Relaxed structures: Sn5SeTe4

Biaxial strain was applied to Sn5SeTe4 in the (0001) plane. Positive strain is tensile. Indices refer to the conventional cell of the ordered crystal (R-3m). On the cubic axes of the simpler crystal in which Se and Te aren't told apart, (0001) is of the type {111}. The atoms and the rest of the lattice relaxed, so that the only stress is the imposed one.

Sn5SeTe4 (R-3m), -0.5% biaxial strain in the (0001) plane, relaxed in PBEsol (VASP):
{"group": "R-3m", "cell": {"a": 4.379, "c": 54.051}, "sites": [["Se", "3a", 0, 0, 0], ["Sn", "3b", 0, 0, 0.5], ["Sn", "6c", 0, 0, 0.0983], ["Sn", "6c", 0, 0, 0.3036], ["Te", "6c", 0, 0, 0.2008], ["Te", "6c", 0, 0, 0.3974]]}

Sn5SeTe4 (R-3m), +0.5% biaxial strain in the (0001) plane, relaxed in PBEsol (VASP):
{"group": "R-3m", "cell": {"a": 4.423, "c": 53.493}, "sites": [["Se", "3a", 0, 0, 0], ["Sn", "3b", 0, 0, 0.5], ["Sn", "6c", 0, 0, 0.0982], ["Sn", "6c", 0, 0, 0.3037], ["Te", "6c", 0, 0, 0.2008], ["Te", "6c", 0, 0, 0.3973]]}

Sn5SeTe4 (R-3m), +1% biaxial strain in the (0001) plane, relaxed in PBEsol (VASP):
{"group": "R-3m", "cell": {"a": 4.445, "c": 53.213}, "sites": [["Se", "3a", 0, 0, 0], ["Sn", "3b", 0, 0, 0.5], ["Sn", "6c", 0, 0, 0.0982], ["Sn", "6c", 0, 0, 0.3037], ["Te", "6c", 0, 0, 0.2009], ["Te", "6c", 0, 0, 0.3973]]}

Sn5SeTe4 (R-3m), +1% biaxial strain in the (0001) plane, other dimensions held, relaxed in PBEsol (VASP):
{"group": "R-3m", "cell": {"a": 4.445, "c": 53.773}, "sites": [["Se", "3a", 0, 0, 0], ["Sn", "3b", 0, 0, 0.5], ["Sn", "6c", 0, 0, 0.0982], ["Sn", "6c", 0, 0, 0.3037], ["Te", "6c", 0, 0, 0.2008], ["Te", "6c", 0, 0, 0.3974]]}
